Relaxed structures: GeZnSeTe

In GeZnSeTe, every Zn atom was replaced by Mg, Cd or Hg. Each began in the structure of GeZnSeTe, and the atoms and the lattice relaxed within its symmetry.

GeZnSeTe (P-6m2), unstable to distortion according to a learned potential, relaxed in rev-vdW-DF2 (VASP):
{"group": "P-6m2", "cell": {"a": 4.168, "c": 16.163}, "sites": [["Ge", "2h", "1/3", "2/3", 0.4056], ["Se", "2g", 0, 0, 0.3317], ["Te", "2h", "1/3", "2/3", 0.1419], ["Zn", "2g", 0, 0, 0.092]]}

GeZnSeTe (P-6m2), unstable to distortion according to a learned potential, relaxed in LDA (SIESTA):
{"group": "P-6m2", "cell": {"a": 4.145, "c": 14.999}, "sites": [["Ge", "2h", "1/3", "2/3", 0.4053], ["Se", "2g", 0, 0, 0.3278], ["Te", "2h", "1/3", "2/3", 0.1449], ["Zn", "2g", 0, 0, 0.0863]]}

GeMgSeTe (P-6m2), unstable to distortion according to a learned potential, relaxed in LDA (SIESTA):
{"group": "P-6m2", "cell": {"a": 4.667, "c": 13.857}, "sites": [["Ge", "2h", "1/3", "2/3", 0.3445], ["Mg", "2g", 0, 0, 0.1857], ["Se", "2g", 0, 0, 0.3689], ["Te", "2h", "1/3", "2/3", 0.1345]]}

GeCdSeTe (P-6m2), held on the lattice of GeZnSeTe, relaxed in rev-vdW-DF2 (VASP):
{"group": "P-6m2", "cell": {"a": 4.167, "c": 16.165}, "sites": [["Cd", "2g", 0, 0, 0.0867], ["Ge", "2h", "1/3", "2/3", 0.4115], ["Se", "2g", 0, 0, 0.3397], ["Te", "2h", "1/3", "2/3", 0.1711]]}

GeCdSeTe (P-6m2), held on the lattice of GeZnSeTe, relaxed in LDA (SIESTA):
{"group": "P-6m2", "cell": {"a": 4.142, "c": 15.016}, "sites": [["Cd", "2g", 0, 0, 0.089], ["Ge", "2h", "1/3", "2/3", 0.4119], ["Se", "2g", 0, 0, 0.3404], ["Te", "2h", "1/3", "2/3", 0.1749]]}
